Relaxed structures: GeSi4C5

In GeSi4C5, every Ge atom was replaced by Ta or Pb. Each began in the structure of GeSi4C5, and the atoms and the lattice relaxed within its symmetry.

PbSi4C5 (R3m), relaxed in LDA (VASP):
{"group": "R3m", "cell": {"a": 3.184, "c": 39.514}, "sites": [["C", "3a", 0, 0, 0.0034], ["C", "3a", 0, 0, 0.1908], ["C", "3a", 0, 0, 0.3997], ["C", "3a", 0, 0, 0.6082], ["C", "3a", 0, 0, 0.796], ["Pb", "3a", 0, 0, 0.5507], ["Si", "3a", 0, 0, 0.1447], ["Si", "3a", 0, 0, 0.3522], ["Si", "3a", 0, 0, 0.7485], ["Si", "3a", 0, 0, 0.9558]]}

TaSi4C5 (R3m), held on the lattice of GeSi4C5, relaxed in LDA (VASP):
{"group": "R3m", "cell": {"a": 3.097, "c": 37.938}, "sites": [["C", "3a", 0, 0, 0.0028], ["C", "3a", 0, 0, 0.1942], ["C", "3a", 0, 0, 0.4], ["C", "3a", 0, 0, 0.6061], ["C", "3a", 0, 0, 0.7972], ["Si", "3a", 0, 0, 0.1455], ["Si", "3a", 0, 0, 0.351], ["Si", "3a", 0, 0, 0.7483], ["Si", "3a", 0, 0, 0.9537], ["Ta", "3a", 0, 0, 0.5511]]}
